Relaxed structures: Ga2Al2N3As

Hydrostatic pressure was applied to Ga2Al2N3As. The atoms and the lattice relaxed at each pressure.

Ga2Al2N3As (P3m1), relaxed in LDA (SIESTA):
{"group": "P3m1", "cell": {"a": 3.275, "c": 11.171}, "sites": [["Al", "1a", 0, 0, 0.2042], ["Al", "1c", "2/3", "1/3", 0.9908], ["As", "1a", 0, 0, 0.4248], ["Ga", "1a", 0, 0, 0.7697], ["Ga", "1c", "2/3", "1/3", 0.544], ["N", "1a", 0, 0, 0.9469], ["N", "1c", "2/3", "1/3", 0.161], ["N", "1c", "2/3", "1/3", 0.7185]]}

Ga2Al2N3As (P3m1), at 5 GPa, relaxed in r2SCAN (our DFT code):
{"group": "P3m1", "cell": {"a": 3.266, "c": 11.077}, "sites": [["Al", "1a", 0, 0, 0.2049], ["Al", "1c", "2/3", "1/3", 0.991], ["As", "1a", 0, 0, 0.4253], ["Ga", "1a", 0, 0, 0.769], ["Ga", "1c", "2/3", "1/3", 0.5431], ["N", "1a", 0, 0, 0.947], ["N", "1c", "2/3", "1/3", 0.1618], ["N", "1c", "2/3", "1/3", 0.7179]]}

Ga2Al2N3As (P3m1), at 5 GPa, relaxed in PBEsol (our DFT code):
{"group": "P3m1", "cell": {"a": 3.249, "c": 11.15}, "sites": [["Al", "1a", 0, 0, 0.2043], ["Al", "1c", "2/3", "1/3", 0.9909], ["As", "1a", 0, 0, 0.4236], ["Ga", "1a", 0, 0, 0.77], ["Ga", "1c", "2/3", "1/3", 0.5449], ["N", "1a", 0, 0, 0.9466], ["N", "1c", "2/3", "1/3", 0.1611], ["N", "1c", "2/3", "1/3", 0.7187]]}

Ga2Al2N3As (P3m1), at 5 GPa, relaxed in HSE06 (our DFT code):
{"group": "P3m1", "cell": {"a": 3.286, "c": 10.964}, "sites": [["Al", "1a", 0, 0, 0.2049], ["Al", "1c", "2/3", "1/3", 0.9907], ["As", "1a", 0, 0, 0.4268], ["Ga", "1a", 0, 0, 0.7679], ["Ga", "1c", "2/3", "1/3", 0.5414], ["N", "1a", 0, 0, 0.9474], ["N", "1c", "2/3", "1/3", 0.1627], ["N", "1c", "2/3", "1/3", 0.7182]]}

Ga2Al2N3As (P3m1), at 10 GPa, relaxed in r2SCAN (our DFT code):
{"group": "P3m1", "cell": {"a": 3.233, "c": 10.987}, "sites": [["Al", "1a", 0, 0, 0.205], ["Al", "1c", "2/3", "1/3", 0.9911], ["As", "1a", 0, 0, 0.4242], ["Ga", "1a", 0, 0, 0.7693], ["Ga", "1c", "2/3", "1/3", 0.5431], ["N", "1a", 0, 0, 0.9472], ["N", "1c", "2/3", "1/3", 0.162], ["N", "1c", "2/3", "1/3", 0.7181]]}

Ga2Al2N3As (P3m1), at 10 GPa, relaxed in PBEsol (our DFT code):
{"group": "P3m1", "cell": {"a": 3.196, "c": 11.156}, "sites": [["Al", "1a", 0, 0, 0.2042], ["Al", "1c", "2/3", "1/3", 0.9911], ["As", "1a", 0, 0, 0.4207], ["Ga", "1a", 0, 0, 0.7715], ["Ga", "1c", "2/3", "1/3", 0.5468], ["N", "1a", 0, 0, 0.9463], ["N", "1c", "2/3", "1/3", 0.1599], ["N", "1c", "2/3", "1/3", 0.7194]]}

Ga2Al2N3As (P3m1), at 10 GPa, relaxed in HSE06 (our DFT code):
{"group": "P3m1", "cell": {"a": 3.255, "c": 10.864}, "sites": [["Al", "1a", 0, 0, 0.2048], ["Al", "1c", "2/3", "1/3", 0.9908], ["As", "1a", 0, 0, 0.4258], ["Ga", "1a", 0, 0, 0.7678], ["Ga", "1c", "2/3", "1/3", 0.5415], ["N", "1a", 0, 0, 0.9478], ["N", "1c", "2/3", "1/3", 0.163], ["N", "1c", "2/3", "1/3", 0.7185]]}

Ga2Al2N3As (P3m1), at 10 GPa, relaxed in LDA (SIESTA):
{"group": "P3m1", "cell": {"a": 3.182, "c": 11.095}, "sites": [["Al", "1a", 0, 0, 0.2045], ["Al", "1c", "2/3", "1/3", 0.9915], ["As", "1a", 0, 0, 0.4202], ["Ga", "1a", 0, 0, 0.7715], ["Ga", "1c", "2/3", "1/3", 0.5462], ["N", "1a", 0, 0, 0.9466], ["N", "1c", "2/3", "1/3", 0.1601], ["N", "1c", "2/3", "1/3", 0.7194]]}

Ga2Al2N3As (P3m1), at 20 GPa, relaxed in r2SCAN (our DFT code):
{"group": "P3m1", "cell": {"a": 3.177, "c": 10.829}, "sites": [["Al", "1a", 0, 0, 0.2054], ["Al", "1c", "2/3", "1/3", 0.9912], ["As", "1a", 0, 0, 0.4224], ["Ga", "1a", 0, 0, 0.7694], ["Ga", "1c", "2/3", "1/3", 0.5432], ["N", "1a", 0, 0, 0.9474], ["N", "1c", "2/3", "1/3", 0.1624], ["N", "1c", "2/3", "1/3", 0.7186]]}

Ga2Al2N3As (P3m1), at 20 GPa, relaxed in PBEsol (our DFT code):
{"group": "P3m1", "cell": {"a": 3.112, "c": 11.132}, "sites": [["Al", "1a", 0, 0, 0.2052], ["Al", "1c", "2/3", "1/3", 0.9922], ["As", "1a", 0, 0, 0.4166], ["Ga", "1a", 0, 0, 0.7733], ["Ga", "1c", "2/3", "1/3", 0.549], ["N", "1a", 0, 0, 0.9454], ["N", "1c", "2/3", "1/3", 0.1587], ["N", "1c", "2/3", "1/3", 0.7196]]}

Ga2Al2N3As (P3m1), at 20 GPa, relaxed in HSE06 (our DFT code):
{"group": "P3m1", "cell": {"a": 3.2, "c": 10.699}, "sites": [["Al", "1a", 0, 0, 0.2045], ["Al", "1c", "2/3", "1/3", 0.9906], ["As", "1a", 0, 0, 0.424], ["Ga", "1a", 0, 0, 0.7681], ["Ga", "1c", "2/3", "1/3", 0.5418], ["N", "1a", 0, 0, 0.9483], ["N", "1c", "2/3", "1/3", 0.1634], ["N", "1c", "2/3", "1/3", 0.7192]]}

Ga2Al2N3As (P3m1), at 20 GPa, relaxed in LDA (SIESTA):
{"group": "P3m1", "cell": {"a": 3.099, "c": 11.079}, "sites": [["Al", "1a", 0, 0, 0.2052], ["Al", "1c", "2/3", "1/3", 0.9924], ["As", "1a", 0, 0, 0.4161], ["Ga", "1a", 0, 0, 0.7736], ["Ga", "1c", "2/3", "1/3", 0.5487], ["N", "1a", 0, 0, 0.9457], ["N", "1c", "2/3", "1/3", 0.1585], ["N", "1c", "2/3", "1/3", 0.7199]]}
